Relaxed structures: W2NiCuAl4

The amount of Nb in W2NiCuAl4 was varied, by putting it in place of one W atom (next to 8 Al and 4 Cu) in cells of 32 and 16 atoms. In each cell the atoms and the lattice relaxed.

Nb substituting for W (next to 8 Al and 4 Cu) in W2NiCuAl4 (P4/mmm), 12.5% Nb, relaxed in PBEsol (GPAW):
{"group": "I4/mmm", "cell": {"a": 7.639, "c": 15.336}, "sites": [["Al", "16n", 0, 0.2488, 0.1268], ["Al", "16n", 0, 0.2542, 0.372], ["Cu", "8h", 0.2481, 0.2481, 0], ["Nb", "2b", 0, 0, 0.5], ["Ni", "4d", 0, 0.5, 0.25], ["Ni", "4e", 0, 0, 0.2526], ["W", "2a", 0, 0, 0], ["W", "4c", 0, 0.5, 0], ["W", "8f", 0.25, 0.25, 0.25]]}

Nb substituting for W (next to 8 Al and 4 Cu) in W2NiCuAl4 (P4/mmm), 25% Nb, relaxed in PBEsol (GPAW):
{"group": "I4/mmm", "cell": {"a": 5.45, "c": 15.151}, "sites": [["Al", "16m", 0.2463, 0.2463, 0.1281], ["Cu", "4c", 0, 0.5, 0], ["Nb", "2b", 0, 0, 0.5], ["Ni", "4e", 0, 0, 0.2537], ["W", "2a", 0, 0, 0], ["W", "4d", 0, 0.5, 0.25]]}
